Relaxed structures: Fe3CoNi2

The amount of Zn in Fe3CoNi2 was varied, by putting it in place of one Ni atom in cells of 24 and 12 atoms. In each cell the atoms and the lattice relaxed.

Zn substituting for Ni in Fe3CoNi2 (P4/mmm), 12.5% Zn, spin-polarized, relaxed in PBEsol (VASP):
{"group": "I4mm", "cell": {"a": 4.931, "c": 21.328}, "sites": [["Co", "2a", 0, 0, 0.2498], ["Co", "2a", 0, 0, 0.7491], ["Co", "4b", 0, 0.5, 0.2494], ["Fe", "8c", 0.2478, 0.2478, 0.8311], ["Fe", "8c", 0.248, 0.248, 0.0015], ["Fe", "8c", 0.25, 0.25, 0.6673], ["Ni", "2a", 0, 0, 0.0844], ["Ni", "2a", 0, 0, 0.5839], ["Ni", "2a", 0, 0, 0.9164], ["Ni", "4b", 0, 0.5, 0.0842], ["Ni", "4b", 0, 0.5, 0.4167], ["Zn", "2a", 0, 0, 0.4162]]}

Zn substituting for Ni in Fe3CoNi2 (P4/mmm), 25% Zn, spin-polarized, relaxed in PBEsol (VASP):
12
Lattice="-2.4726 2.4726 0 -2.4726 -2.4726 0 2.4726 0 10.7347" pbc="T T T"
Fe -2.473 0 1.698
Fe 0 0 1.698
Zn -1.236 -1.236 3.568
Ni -1.236 1.236 3.577
Fe -2.473 0 5.439
Fe 0 0 5.439
Ni -1.236 -1.236 7.194
Ni -1.236 1.236 7.19
Fe -2.473 0 8.963
Fe 0 0 8.963
Co -1.236 -1.236 10.703
Co -1.236 1.236 10.712
